Relaxed structures: MnS

One point defect at a time was put into MnS: S vacancy; Mn interstitial. The perfect cell has 32 atoms. Its lattice was held, and the atoms relaxed.

A neutral S vacancy in MnS (Cmc21), 32-atom cell, spin-polarized, relaxed in PBE:
31
Lattice="0 6.6282 -6.4006 0 -6.6282 -6.4006 -7.8034 0 -6.4006" pbc="T T T"
Mn -5.843 1.129 -16.009
S -5.859 -1.114 -15.195
S -7.796 2.207 -15.09
Mn -1.951 -1.112 -12.864
Mn -7.797 -4.418 -12.832
Mn -5.847 -1.153 -12.791
Mn -3.908 2.21 -12.832
S -5.79 -5.509 -12.016
S -3.861 -2.306 -12.02
S -5.915 1.119 -12.016
S -1.951 1.107 -11.966
Mn -3.865 -2.187 -9.624
Mn -0.037 -2.187 -9.624
Mn -5.862 1.129 -9.608
Mn -3.889 4.412 -9.61
Mn -1.951 1.147 -9.544
S -3.825 -4.442 -8.856
S -1.951 5.618 -8.871
S -5.846 -1.114 -8.795
S -1.951 -1.067 -8.684
S -3.909 2.207 -8.689
Mn -5.858 -1.153 -6.39
Mn -1.951 -0.698 -6.282
Mn -3.604 1.977 -6.26
Mn -0.297 1.977 -6.26
S -3.828 -2.158 -5.612
S -0.074 -2.158 -5.612
S -0.041 4.323 -5.619
Mn -1.951 1.146 -3.599
Mn -0.013 -2.216 -3.21
S -0.076 2.186 -2.455

A neutral Mn interstitial in MnS (Cmc21), 32-atom cell, spin-polarized, relaxed in PBE:
33
Lattice="0 6.6282 -6.4006 0 -6.6282 -6.4006 -7.8034 0 -6.4006" pbc="T T T"
Mn -5.853 1.162 -16.008
S -5.853 -1.047 -15.173
Mn -7.788 -4.441 -12.871
Mn -5.853 -1.15 -12.809
Mn -1.939 -1.112 -12.817
Mn -3.872 2.176 -12.789
S -5.853 -5.527 -11.996
S -3.885 -2.226 -12.011
S -5.853 1.08 -11.984
S -1.915 1.101 -11.985
S -7.784 4.416 -11.941
Mn -5.853 3.271 -10.946
Mn -3.9 -2.223 -9.629
Mn -5.853 1.006 -9.59
Mn -1.977 1.144 -9.598
Mn -0.006 -2.105 -9.538
Mn -3.896 4.523 -9.538
S -7.739 2.254 -8.866
S -3.967 2.254 -8.866
S -3.886 -4.42 -8.766
S -5.853 -1.173 -8.752
S -2.008 -1.084 -8.79
S -0.016 2.208 -8.766
S -1.894 5.545 -8.79
Mn -3.918 2.187 -6.471
Mn -5.853 -1.127 -6.381
Mn -1.962 -1.112 -6.417
Mn -0.03 2.176 -6.388
S -0.017 -2.226 -5.61
S -1.986 1.101 -5.584
S -3.921 -2.212 -5.54
Mn -0.002 -2.223 -3.228
Mn -1.925 1.144 -3.198
